Co3Au2Ag3Sn4 (P2/m)

The starting structure is that of Pd3AuSn2 (P-3m1), with Pd replaced by equal parts of Co and Ag in one ordered arrangement.

The geometry is from PBE (Quantum ESPRESSO, 60 Ry cutoff) under symmetry constraints. Single-point runs followed with r2SCAN+rVV10 (VASP).

Computing times, on virtual CPUs of a shared server
Method | k-points | One run
PBE (Quantum ESPRESSO) | 6×7×4 | 13 min on 16 CPUs
r2SCAN+rVV10 (VASP) | 6×7×4 | not given
One run is the wall time to compute the 12-atom cell from scratch, at fixed geometry with those k-points, plus any analysis of its bands, orbitals and charges, which differs between methods.

A machine-learned potential finds that this structure, once disturbed, distorts and gains at least 38 meV per atom. The density of states is a broadened average over interpolated bands, and can be 20% or more from the value at the Fermi level itself. The spins were started parallel, and another order may lie lower.

Method | Formation energy (eV/atom) | Spin moment per atom (μB) | Volume per atom (Å³) | Density of states within 0.4 eV of E_F (states/eV per atom)
PBE | 0.124 | 0.21 | 17.65 | 0.66
r2SCAN+rVV10 | n/a | 0.34 | n/a | 0.42

It has no band gap in PBE, and the states at the Fermi level are mainly Co d. The machine-learned potential SevenNet-0 has no result, as it relaxes the crystal to another structure.

In PBE it is unstable against its elements.

{"space_group": "P2/m (No. 10)", "abc_angstrom": [5.71, 4.295, 8.884], "angles": [90, 103.63, 90], "sites": [["Co", "2m", 0.3655, 0, 0.1737], ["Co", "1b", 0, 0.5, 0], ["Ag", "2n", 0.269, 0.5, 0.6606], ["Ag", "1c", 0, 0, 0.5], ["Sn", "2n", 0.2287, 0.5, 0.301], ["Sn", "2m", 0.8278, 0, 0.1257], ["Au", "1g", 0.5, 0, 0.5], ["Au", "1e", 0.5, 0.5, 0]]}